Orthorhombic Li3AgAuF5 from first principles

Li3AgAuF5 was derived from Li3Ag2F5 (Immm; itself made from LiF by substitution) by replacing 50% of the Ag by Au in an ordered pattern.

Method
Structure relaxed by PBEsol in a DFT program. Also run on that structure: r2SCAN. Relaxed separately: the machine-learned potential PET-MAD-S 1.6.

Computing times, on virtual CPUs of a shared Intel Xeon (Granite Rapids) server
Method | k-points | One run
PBEsol | 10×10×10 | 5 min on 1 CPU
r2SCAN | 10×10×10 | 6.6 min on 1 CPU
PET-MAD-S 1.6 | n/a | under 1 s on 1 CPU
One run is the wall time to compute the 10-atom cell from scratch, at fixed geometry with those k-points, plus any analysis of its bands, orbitals and charges, which differs between methods.

A machine-learned potential finds that this structure, once disturbed, distorts and gains at least 28 meV per atom. The density of states is a broadened average over interpolated bands, and can be 20% or more from the value at the Fermi level itself. The orbitals' densities at the program's own Fermi level add up to more than the PBEsol density of states. Two such values in three are over 10% too low, and some by half.

Properties
Method | Formation energy (eV/atom) | Volume per atom (Å³) | Density of states within 0.4 eV of E_F (states/eV per atom)
PBEsol | −1.970 | 10.34 | 0.19
PET-MAD-S 1.6 | −2.218 | 10.66 | n/a
r2SCAN | n/a | n/a | 0.15

It has no band gap in PBEsol, and the states at the Fermi level are mainly Au d and F p.

Stability
At 0 K, PET-MAD-S 1.6 finds it unstable, with imaginary vibration at the zone centre (down to 26i cm⁻¹).

Structure
{"space_group": "Imm2 (No. 44)", "abc_angstrom": [2.87, 4.003, 17.999], "angles": [90, 90, 90], "sites": [["Li", "2a", 0, 0, 0.0743], ["Li", "2a", 0, 0, 0.9232], ["Li", "2a", 0, 0, 0.4985], ["F", "2b", 0.5, 0, 0.4201], ["F", "2b", 0.5, 0, 0.1533], ["F", "2b", 0.5, 0, 0], ["F", "2b", 0, 0.5, 0.3494], ["F", "2b", 0, 0.5, 0.0768], ["Au", "2a", 0, 0, 0.7067], ["Ag", "2a", 0, 0, 0.2976]]}